Relaxed structures: KCa2InCl6

In KCa2InCl6, every K atom was replaced by Na or Cs. Each began in the structure of KCa2InCl6, and the atoms and the lattice relaxed within its symmetry.

KCa2InCl6 (R3), relaxed in LDA (GPAW):
{"group": "R3", "cell": {"a": 7.289, "c": 17.675}, "sites": [["Ca", "3a", 0, 0, 0.2878], ["Ca", "3a", 0, 0, 0.7866], ["Cl", "9b", 0.0129, 0.5927, 0.5453], ["Cl", "9b", 0.0187, 0.414, 0.0482], ["In", "3a", 0, 0, 0.5121], ["K", "3a", 0, 0, 0.0118]]}

NaCa2InCl6 (R3), relaxed in PBEsol (our DFT code):
{"group": "R3", "cell": {"a": 7.194, "c": 18.501}, "sites": [["Ca", "3a", 0, 0, 0.213], ["Ca", "3a", 0, 0, 0.7061], ["Cl", "9b", 0.0434, 0.3477, 0.2846], ["Cl", "9b", 0.0881, 0.7376, 0.7835], ["In", "3a", 0, 0, 0.4906], ["Na", "3a", 0, 0, 0.0076]]}

CsCa2InCl6 (R3), relaxed in PBEsol (our DFT code) (doubtful: two programs disagree under PBEsol):
{"group": "R3", "cell": {"a": 7.512, "c": 18.412}, "sites": [["Ca", "3a", 0, 0, 0.2863], ["Ca", "3a", 0, 0, 0.791], ["Cl", "9b", 0.0014, 0.5703, 0.5403], ["Cl", "9b", 0.0144, 0.4635, 0.0464], ["Cs", "3a", 0, 0, 0.0369], ["In", "3a", 0, 0, 0.5043]]}

CsCa2InCl6 (R3), relaxed in LDA (GPAW):
{"group": "R3", "cell": {"a": 7.394, "c": 17.864}, "sites": [["Ca", "3a", 0, 0, 0.2857], ["Ca", "3a", 0, 0, 0.7899], ["Cl", "9b", 0.0023, 0.5773, 0.5401], ["Cl", "9b", 0.015, 0.459, 0.0461], ["Cs", "3a", 0, 0, 0.037], ["In", "3a", 0, 0, 0.5074]]}
